Relaxed structures: La4Zn2Al

In La4Zn2Al, every Al atom was replaced by Mg, Ga or In. Each began in the structure of La4Zn2Al, and the atoms and the lattice relaxed within its symmetry.

La4Zn2Al (R-3m), relaxed in SG4 (VASP):
{"group": "R-3m", "cell": {"a": 5.164, "c": 24.91}, "sites": [["Al", "3a", 0, 0, 0], ["La", "6c", 0, 0, 0.1312], ["La", "6c", 0, 0, 0.3837], ["Zn", "6c", 0, 0, 0.2576]]}

La4Zn2Al (R-3m), relaxed in r2SCAN+SOC (our DFT code):
{"group": "R-3m", "cell": {"a": 5.254, "c": 25.427}, "sites": [["Al", "3a", 0, 0, 0], ["La", "6c", 0, 0, 0.1302], ["La", "6c", 0, 0, 0.3825], ["Zn", "6c", 0, 0, 0.2557]]}

La4Zn2Al (R-3m), relaxed in LDA (CP2K):
{"group": "R-3m", "cell": {"a": 5.152, "c": 24.835}, "sites": [["Al", "3a", 0, 0, 0], ["La", "6c", 0, 0, 0.131], ["La", "6c", 0, 0, 0.3831], ["Zn", "6c", 0, 0, 0.257]]}

La4Zn2Mg (R-3m), unstable to distortion according to a learned potential, relaxed in PBEsol (our DFT code):
{"group": "R-3m", "cell": {"a": 5.22, "c": 24.953}, "sites": [["La", "6c", 0, 0, 0.1353], ["La", "6c", 0, 0, 0.3879], ["Mg", "3a", 0, 0, 0], ["Zn", "6c", 0, 0, 0.2608]]}

La4Zn2Mg (R-3m), unstable to distortion according to a learned potential, relaxed in SG4 (VASP):
{"group": "R-3m", "cell": {"a": 5.226, "c": 24.966}, "sites": [["La", "6c", 0, 0, 0.1352], ["La", "6c", 0, 0, 0.388], ["Mg", "3a", 0, 0, 0], ["Zn", "6c", 0, 0, 0.2608]]}

La4Zn2Mg (R-3m), unstable to distortion according to a learned potential, relaxed in r2SCAN+SOC (our DFT code):
{"group": "R-3m", "cell": {"a": 5.305, "c": 25.502}, "sites": [["La", "6c", 0, 0, 0.135], ["La", "6c", 0, 0, 0.3876], ["Mg", "3a", 0, 0, 0], ["Zn", "6c", 0, 0, 0.2603]]}

La4Zn2Mg (R-3m), unstable to distortion according to a learned potential, relaxed in HSE06 (our DFT code):
{"group": "R-3m", "cell": {"a": 5.348, "c": 25.634}, "sites": [["La", "6c", 0, 0, 0.1337], ["La", "6c", 0, 0, 0.3866], ["Mg", "3a", 0, 0, 0], ["Zn", "6c", 0, 0, 0.26]]}

La4Zn2Ga (R-3m), relaxed in PBEsol (our DFT code):
{"group": "R-3m", "cell": {"a": 5.165, "c": 24.865}, "sites": [["Ga", "3a", 0, 0, 0], ["La", "6c", 0, 0, 0.1291], ["La", "6c", 0, 0, 0.3814], ["Zn", "6c", 0, 0, 0.2544]]}

La4Zn2Ga (R-3m), relaxed in SG4 (VASP):
{"group": "R-3m", "cell": {"a": 5.164, "c": 24.867}, "sites": [["Ga", "3a", 0, 0, 0], ["La", "6c", 0, 0, 0.1292], ["La", "6c", 0, 0, 0.3815], ["Zn", "6c", 0, 0, 0.2547]]}

La4Zn2Ga (R-3m), relaxed in r2SCAN+SOC (our DFT code):
{"group": "R-3m", "cell": {"a": 5.256, "c": 25.405}, "sites": [["Ga", "3a", 0, 0, 0], ["La", "6c", 0, 0, 0.128], ["La", "6c", 0, 0, 0.3801], ["Zn", "6c", 0, 0, 0.2524]]}

La4Zn2Ga (R-3m), relaxed in HSE06 (our DFT code):
{"group": "R-3m", "cell": {"a": 5.287, "c": 25.574}, "sites": [["Ga", "3a", 0, 0, 0], ["La", "6c", 0, 0, 0.1274], ["La", "6c", 0, 0, 0.3795], ["Zn", "6c", 0, 0, 0.253]]}

La4Zn2In (R-3m), relaxed in SG4 (VASP):
{"group": "R-3m", "cell": {"a": 5.222, "c": 25.076}, "sites": [["In", "3a", 0, 0, 0], ["La", "6c", 0, 0, 0.1342], ["La", "6c", 0, 0, 0.387], ["Zn", "6c", 0, 0, 0.2584]]}

La4Zn2In (R-3m), relaxed in r2SCAN+SOC (our DFT code):
{"group": "R-3m", "cell": {"a": 5.311, "c": 25.646}, "sites": [["In", "3a", 0, 0, 0], ["La", "6c", 0, 0, 0.1334], ["La", "6c", 0, 0, 0.3856], ["Zn", "6c", 0, 0, 0.2558]]}

La4Zn2In (R-3m), relaxed in HSE06 (our DFT code):
{"group": "R-3m", "cell": {"a": 5.342, "c": 25.79}, "sites": [["In", "3a", 0, 0, 0], ["La", "6c", 0, 0, 0.1324], ["La", "6c", 0, 0, 0.3848], ["Zn", "6c", 0, 0, 0.256]]}

La4Zn2In (R-3m), relaxed in LDA (CP2K):
{"group": "R-3m", "cell": {"a": 5.21, "c": 24.969}, "sites": [["In", "3a", 0, 0, 0], ["La", "6c", 0, 0, 0.1332], ["La", "6c", 0, 0, 0.3858], ["Zn", "6c", 0, 0, 0.2572]]}

La4Zn2Mg (R-3m), held on the lattice of La4Zn2Al, relaxed in r2SCAN (our DFT code):
{"group": "R-3m", "cell": {"a": 5.254, "c": 25.423}, "sites": [["La", "6c", 0, 0, 0.1355], ["La", "6c", 0, 0, 0.3881], ["Mg", "3a", 0, 0, 0], ["Zn", "6c", 0, 0, 0.2609]]}

La4Zn2Mg (R-3m), held on the lattice of La4Zn2Al, relaxed in PBEsol (our DFT code):
{"group": "R-3m", "cell": {"a": 5.163, "c": 24.907}, "sites": [["La", "6c", 0, 0, 0.1357], ["La", "6c", 0, 0, 0.3883], ["Mg", "3a", 0, 0, 0], ["Zn", "6c", 0, 0, 0.2613]]}

La4Zn2Mg (R-3m), held on the lattice of La4Zn2Al, relaxed in SG4 (VASP):
{"group": "R-3m", "cell": {"a": 5.164, "c": 24.914}, "sites": [["La", "6c", 0, 0, 0.1356], ["La", "6c", 0, 0, 0.3883], ["Mg", "3a", 0, 0, 0], ["Zn", "6c", 0, 0, 0.2613]]}

La4Zn2Mg (R-3m), held on the lattice of La4Zn2Al, relaxed in r2SCAN+SOC (our DFT code):
{"group": "R-3m", "cell": {"a": 5.254, "c": 25.427}, "sites": [["La", "6c", 0, 0, 0.1356], ["La", "6c", 0, 0, 0.3881], ["Mg", "3a", 0, 0, 0], ["Zn", "6c", 0, 0, 0.2609]]}

La4Zn2Mg (R-3m), held on the lattice of La4Zn2Al, relaxed in HSE06 (our DFT code):
{"group": "R-3m", "cell": {"a": 5.286, "c": 25.611}, "sites": [["La", "6c", 0, 0, 0.1345], ["La", "6c", 0, 0, 0.3869], ["Mg", "3a", 0, 0, 0], ["Zn", "6c", 0, 0, 0.2604]]}
